Relaxed structures: SrSnO3

The amount of Ba in SrSnO3 was varied, by putting it in place of one Sr atom in cells of 40 and 20 atoms. In each cell the atoms and the lattice relaxed.

SrSnO3 (Imma), relaxed in LAK (VASP):
{"group": "Imma", "cell": {"a": 5.757, "b": 8.114, "c": 5.803}, "sites": [["O", "4e", 0, 0.25, 0.0725], ["O", "8g", 0.25, 0.0398, 0.75], ["Sn", "4a", 0, 0, 0], ["Sr", "4e", 0, 0.25, 0.5071]]}

Ba substituting for Sr in SrSnO3 (Imma), 12.5% Ba, relaxed in r2SCAN (VASP):
{"group": "Fmm2", "cell": {"a": 11.487, "b": 16.18, "c": 11.574}, "sites": [["Ba", "4a", 0, 0, 0.3742], ["O", "4a", 0, 0, 0.0901], ["O", "4a", 0, 0, 0.5991], ["O", "8b", 0.25, 0.25, 0.3403], ["O", "8c", 0, 0.2499, 0.6605], ["O", "8d", 0.2467, 0, 0.9101], ["O", "16e", 0.1243, 0.1457, 0.9991], ["O", "16e", 0.1246, 0.1064, 0.7507], ["O", "16e", 0.1251, 0.1433, 0.5002], ["O", "16e", 0.1287, 0.1087, 0.2461], ["Sn", "8c", 0, 0.1254, 0.1238], ["Sn", "8c", 0, 0.1257, 0.6263], ["Sn", "16e", 0.2491, 0.1255, 0.8751], ["Sr", "4a", 0, 0, 0.8702], ["Sr", "8b", 0.25, 0.25, 0.1227], ["Sr", "8c", 0, 0.2498, 0.3782], ["Sr", "8d", 0.2486, 0, 0.6289]]}

Ba substituting for Sr in SrSnO3 (Imma), 12.5% Ba, relaxed in PBEsol (VASP):
{"group": "Fmm2", "cell": {"a": 11.467, "b": 16.153, "c": 11.572}, "sites": [["Ba", "4a", 0, 0, 0.3737], ["O", "4a", 0, 0, 0.0862], ["O", "4a", 0, 0, 0.5957], ["O", "8b", 0.25, 0.25, 0.3366], ["O", "8c", 0, 0.25, 0.6643], ["O", "8d", 0.247, 0, 0.9138], ["O", "16e", 0.1243, 0.1483, 0.9991], ["O", "16e", 0.1246, 0.1038, 0.7508], ["O", "16e", 0.1249, 0.1455, 0.5001], ["O", "16e", 0.1289, 0.1062, 0.2458], ["Sn", "8c", 0, 0.1253, 0.1237], ["Sn", "8c", 0, 0.1258, 0.6265], ["Sn", "16e", 0.2491, 0.1254, 0.8751], ["Sr", "4a", 0, 0, 0.8692], ["Sr", "8b", 0.25, 0.25, 0.1216], ["Sr", "8c", 0, 0.2496, 0.3794], ["Sr", "8d", 0.2483, 0, 0.63]]}

Ba substituting for Sr in SrSnO3 (Imma), 12.5% Ba, relaxed in SG4 (VASP):
{"group": "Fmm2", "cell": {"a": 11.47, "b": 16.154, "c": 11.571}, "sites": [["Ba", "4a", 0, 0, 0.3737], ["O", "4a", 0, 0, 0.0868], ["O", "4a", 0, 0, 0.596], ["O", "8b", 0.25, 0.25, 0.3372], ["O", "8c", 0, 0.25, 0.6637], ["O", "8d", 0.2469, 0, 0.9132], ["O", "16e", 0.1243, 0.1478, 0.9991], ["O", "16e", 0.1246, 0.1042, 0.7508], ["O", "16e", 0.1249, 0.1452, 0.5001], ["O", "16e", 0.1288, 0.1066, 0.246], ["Sn", "8c", 0, 0.1253, 0.1238], ["Sn", "8c", 0, 0.1258, 0.6264], ["Sn", "16e", 0.2491, 0.1254, 0.8751], ["Sr", "4a", 0, 0, 0.8693], ["Sr", "8b", 0.25, 0.25, 0.1218], ["Sr", "8c", 0, 0.2496, 0.3792], ["Sr", "8d", 0.2484, 0, 0.6298]]}

Ba substituting for Sr in SrSnO3 (Imma), 25% Ba, relaxed in r2SCAN (VASP):
20
Lattice="5.7619 0 0 0 0 -5.799 0 8.1136 0" pbc="T T T"
Sn 0 4.072 -5.798
Sr 2.881 6.085 -5.767
Sn 0 8.098 -5.798
O 0 2.028 -5.413
O 1.449 4.36 -4.359
O 4.313 4.36 -4.359
O 1.449 7.81 -4.359
O 4.313 7.81 -4.359
O 2.881 2.028 -3.178
Sr 0 2.028 -2.851
Sn 2.881 4.074 -2.898
Sr 0 6.085 -2.91
Sn 2.881 8.096 -2.898
O 2.881 6.085 -2.503
O 1.404 0.241 -1.486
O 4.358 0.241 -1.486
O 1.404 3.816 -1.486
O 4.358 3.816 -1.486
O 0 6.085 -0.378
Ba 2.881 2.028 -0.017

Ba substituting for Sr in SrSnO3 (Imma), 25% Ba, relaxed in PBEsol (VASP):
20
Lattice="5.7503 0 0 0 0 -5.7977 0 8.0968 0" pbc="T T T"
Sn 0 4.063 -5.796
Sr 2.875 6.073 -5.751
Sn 0 8.082 -5.796
O 0 2.024 -5.363
O 1.448 4.393 -4.359
O 4.303 4.393 -4.359
O 1.448 7.752 -4.359
O 4.303 7.752 -4.359
O 2.875 2.024 -3.222
Sn 2.875 4.065 -2.897
Sr 0 6.073 -2.923
Sn 2.875 8.08 -2.897
Sr 0 2.024 -2.838
O 2.875 6.073 -2.454
O 1.399 0.284 -1.488
O 4.351 0.284 -1.488
O 1.399 3.765 -1.488
O 4.351 3.765 -1.488
O 0 6.073 -0.426
Ba 2.875 2.024 -0.024

Ba substituting for Sr in SrSnO3 (Imma), 25% Ba, relaxed in SG4 (VASP):
20
Lattice="5.7519 0 0 0 0 -5.7969 0 8.097 0" pbc="T T T"
Sn 0 4.062 -5.795
Sr 2.876 6.073 -5.753
Sn 0 8.083 -5.795
O 0 2.024 -5.37
O 1.447 4.386 -4.358
O 4.305 4.386 -4.358
O 1.447 7.76 -4.358
O 4.305 7.76 -4.358
O 2.876 2.024 -3.216
Sn 2.876 4.065 -2.897
Sr 0 6.073 -2.92
Sn 2.876 8.081 -2.897
Sr 0 2.024 -2.84
O 2.876 6.073 -2.461
O 1.4 0.277 -1.487
O 4.352 0.277 -1.487
O 1.4 3.771 -1.487
O 4.352 3.771 -1.487
O 0 6.073 -0.418
Ba 2.876 2.024 -0.024

Ba substituting for Sr in SrSnO3 (Imma), 25% Ba, relaxed in LAK (VASP):
20
Lattice="5.798 0 0 0 0 -5.8324 0 8.1666 0" pbc="T T T"
Sn 0 4.096 -5.83
Sr 2.899 6.125 -5.8
Sn 0 8.154 -5.83
O 0 2.042 -5.447
O 1.458 4.382 -4.385
O 4.34 4.382 -4.385
O 1.458 7.867 -4.385
O 4.34 7.867 -4.385
O 2.899 2.042 -3.191
Sr 0 2.042 -2.867
Sn 2.899 4.097 -2.915
Sr 0 6.125 -2.922
Sn 2.899 8.153 -2.915
O 2.899 6.125 -2.525
O 1.411 0.238 -1.497
O 4.387 0.238 -1.497
O 1.411 3.846 -1.497
O 4.387 3.846 -1.497
O 0 6.125 -0.371
Ba 2.899 2.042 -0.017
